Relaxed structures: VPt2Ni2

In VPt2Ni2, every Pt atom was replaced by Pd or Ir. Each began in the structure of VPt2Ni2, and the atoms and the lattice relaxed within its symmetry.

VPt2Ni2 (C2/m), relaxed in vdW-DF3-opt1 (Quantum ESPRESSO):
{"group": "C2/m", "cell": {"a": 8.276, "b": 3.685, "c": 5.867, "beta": 134.35}, "sites": [["Ni", "4i", 0.2014, 0, 0.8097], ["Pt", "4i", 0.0913, 0.5, 0.3831], ["V", "2a", 0, 0, 0]]}

VPt2Ni2 (C2/m), relaxed in optB88-vdW (VASP):
{"group": "C2/m", "cell": {"a": 8.372, "b": 3.723, "c": 5.927, "beta": 134.31}, "sites": [["Ni", "4i", 0.2015, 0, 0.8101], ["Pt", "4i", 0.091, 0.5, 0.3823], ["V", "2a", 0, 0, 0]]}

VPt2Ni2 (C2/m), relaxed in r2SCAN+rVV10 (our DFT code):
{"group": "C2/m", "cell": {"a": 8.276, "b": 3.68, "c": 5.857, "beta": 134.39}, "sites": [["Ni", "4i", 0.2005, 0, 0.8084], ["Pt", "4i", 0.0911, 0.5, 0.3829], ["V", "2a", 0, 0, 0]]}

VPt2Ni2 (C2/m), relaxed in HSE06 (our DFT code):
{"group": "C2/m", "cell": {"a": 8.254, "b": 3.669, "c": 5.87, "beta": 134.18}, "sites": [["Ni", "4i", 0.2009, 0, 0.8068], ["Pt", "4i", 0.0904, 0.5, 0.3809], ["V", "2a", 0, 0, 0]]}

VPd2Ni2 (C2/m), relaxed in PBEsol (our DFT code):
{"group": "C2/m", "cell": {"a": 8.232, "b": 3.601, "c": 5.881, "beta": 134.25}, "sites": [["Ni", "4i", 0.2069, 0, 0.815], ["Pd", "4i", 0.092, 0.5, 0.3876], ["V", "2a", 0, 0, 0]]}

VPd2Ni2 (C2/m), relaxed in HSE06 (our DFT code):
{"group": "C2/m", "cell": {"a": 8.373, "b": 3.427, "c": 6.08, "beta": 133.41}, "sites": [["Ni", "4i", 0.2213, 0, 0.825], ["Pd", "4i", 0.0874, 0.5, 0.3843], ["V", "2a", 0, 0, 0]]}

VIr2Ni2 (C2/m), relaxed in PBEsol (our DFT code):
{"group": "C2/m", "cell": {"a": 8.145, "b": 3.668, "c": 5.738, "beta": 133.94}, "sites": [["Ir", "4i", 0.0957, 0.5, 0.7958], ["Ni", "4i", 0.1998, 0, 0.5937], ["V", "2a", 0, 0, 0]]}

VIr2Ni2 (C2/m), relaxed in vdW-DF3-opt1 (Quantum ESPRESSO):
{"group": "C2/m", "cell": {"a": 8.164, "b": 3.679, "c": 5.749, "beta": 133.85}, "sites": [["Ir", "4i", 0.095, 0.5, 0.796], ["Ni", "4i", 0.1996, 0, 0.5928], ["V", "2a", 0, 0, 0]]}

VIr2Ni2 (C2/m), relaxed in optB88-vdW (VASP):
{"group": "C2/m", "cell": {"a": 8.233, "b": 3.718, "c": 5.799, "beta": 133.75}, "sites": [["Ir", "4i", 0.095, 0.5, 0.7961], ["Ni", "4i", 0.1991, 0, 0.5921], ["V", "2a", 0, 0, 0]]}

VIr2Ni2 (C2/m), relaxed in r2SCAN+rVV10 (our DFT code):
{"group": "C2/m", "cell": {"a": 8.119, "b": 3.679, "c": 5.724, "beta": 133.62}, "sites": [["Ir", "4i", 0.0948, 0.5, 0.7952], ["Ni", "4i", 0.198, 0, 0.5914], ["V", "2a", 0, 0, 0]]}

VIr2Ni2 (C2/m), relaxed in HSE06 (our DFT code):
{"group": "C2/m", "cell": {"a": 8.071, "b": 3.702, "c": 5.691, "beta": 133.44}, "sites": [["Ir", "4i", 0.0933, 0.5, 0.7946], ["Ni", "4i", 0.1948, 0, 0.588], ["V", "2a", 0, 0, 0]]}
